Computed properties of TiAgZnCd (P4mm)

TiAgZnCd was modelled from TiAgZnIn (P4mm) by replacing In by Cd.

How was it computed?
We optimised the atoms and lattice with plane-wave r2SCAN in our DFT code, keeping the symmetry. For comparison we relaxed it with the hybrid HSE06 (our DFT code).

Computing times, on virtual CPUs of a shared AMD EPYC server
Method | k-points | One run
r2SCAN (our DFT code) | 12×12×5 | 33 s on 1 CPU
LAK (VASP) | 12×12×5 | not given
HSE06 (our DFT code) | 10×10×4 | 1.8 min on 2 CPUs
HISS (our DFT code) | 10×10×4 | 2 min on 2 CPUs
One run is the wall time to compute the 4-atom cell from scratch, at fixed geometry with those k-points, plus any analysis of its bands, orbitals and charges, which differs between methods.

The plasma energy is the unscreened one, from the bands' slopes on the Fermi surface, which was sampled on a fine grid of its own, and not on the k-mesh. It is not the plasmon's energy, which is shifted by transitions between bands. Among metals that have been measured, Drude fits to optical data mostly come within 10% of such values for simple and noble metals. They are up to about 40% lower for transition metals and their compounds, and lower still for strongly correlated ones. The mean over directions is a root mean square. The resistivity is only the part that phonons cause in a perfect, ordered crystal, by the Boltzmann equation with harmonic phonons and no thermal expansion. In tests, half of 74 compounds measured 1.1 to 2 times r2SCAN's value, or 1.2 to 2.1 times PBEsol's, in part from their defects. A quarter measured more, carbides often several times as much, and a few about a third less than was computed. The mean over directions is the inverse of the mean conductivity, and is near a polycrystal's value. HSE06 tends to make a metal's bands too wide and its moments too large, so a GGA is often nearer to measurement.

Where are the atoms?
The crystal is tetragonal (P4mm). Its primitive cell in JSON:
{"lattice_angstrom": [[2.9144, 0.0, 0.0], [0.0, 2.9144, 0.0], [0.0, 0.0, 7.9839]], "species": ["Ti", "Zn", "Ag", "Cd"], "fractional": [[0.0, 0.0, 0.9999], [0.5, 0.5, 0.2242], [0.0, 0.0, 0.4511], [0.5, 0.5, 0.7225]]}

What does the calculation predict?
Method | Formation energy (eV/atom) | Volume per atom (Å³) | Resistivity from phonons at 300 K (mean over directions), in μΩ cm | Drude plasma energy (mean over directions), in eV
r2SCAN | −0.089 | 16.95 | 19.5 | 4.78
HSE06 | −0.067 | 17.30 | n/a | n/a

It has no band gap in r2SCAN, and the states at the Fermi level are mainly Ti d. It has none in HSE06 or HISS either.

What is known of its stability?
At 0 K, r2SCAN finds no imaginary vibration in a supercell of 128 atoms.